Crystal record: WCu4 (I4/mmm)

This crystal was derived from RuCu4 (I4mm; itself made from Ru2Al3 by substitution) by replacing Ru by W.

The DFT code relaxed the cell in r2SCAN, with the DFT code's soft PAW datasets, plane waves to 500 eV, Gaussian smearing of 0.1 eV. A copy was also relaxed with PBEsol.

Computing times, on virtual CPUs of a shared Intel Xeon server
Method | k-points | One run
r2SCAN | 15×15×15 | 2.2 min on 2 CPUs
PBEsol | 15×15×15 | 3.7 min on 1 CPU
r2SCAN+SOC | 15×15×15 | 2.9 min on 8 CPUs
HSE06 | 12×12×12 | 97 s on 16 CPUs
One run is the wall time to compute the 5-atom cell from scratch, at fixed geometry with those k-points, plus any analysis of its bands, orbitals and charges, which differs between methods.

The plasma energy is the unscreened one, from the bands' slopes on the Fermi surface, which was sampled on a fine grid of its own, and not on the k-mesh. It is not the plasmon's energy, which is shifted by transitions between bands. Among metals that have been measured, Drude fits to optical data mostly come within 10% of such values for simple and noble metals. They are up to about 40% lower for transition metals and their compounds, and lower still for strongly correlated ones. The mean over directions is a root mean square, and can be far from the value in any one direction: here the values in the basal plane and along c differ by a factor of up to 1.6. Spin-orbit coupling can matter with W: in tests on metals with 5d elements, it lowered the plasma energy by 5% typically and 17% at most. The resistivity is only the part that phonons cause in a perfect, ordered crystal, by the Boltzmann equation with harmonic phonons and no thermal expansion. In tests, half of 74 compounds measured 1.1 to 2 times r2SCAN's value, or 1.2 to 2.1 times PBEsol's, in part from their defects. A quarter measured more, carbides often several times as much, and a few about a third less than was computed. Spin-orbit coupling is left out, and can matter with W: in tests with Ta, W, Re, Ir and Pt, leaving it out put the resistivity 4 to 36% low. The mean over directions is the inverse of the mean conductivity, and is near a polycrystal's value.

The crystal is tetragonal, I4/mmm (No. 139), with a = 2.602 Å, c = 18.324 Å. Its sites are Cu 4e (0, 0, 0.3910), 4e (0, 0, 0.2035); W 2a (0, 0, 0).

Formation energy (eV/atom): r2SCAN gives 0.165, PBEsol gives 0.146
Volume per atom (Å³): r2SCAN gives 12.40, PBEsol gives 12.26
Resistivity from phonons at 300 K (mean over directions), in μΩ cm: r2SCAN gives 8.02, PBEsol gives 7.90
Drude plasma energy (mean over directions), in eV: r2SCAN gives 6.36, PBEsol gives 6.35

It has no band gap in r2SCAN, and the states at the Fermi level are mainly W d and Cu d. It has none in HSE06 either.

At 0 K, r2SCAN finds no imaginary vibration in a supercell of 625 atoms. In r2SCAN it is unstable against its elements.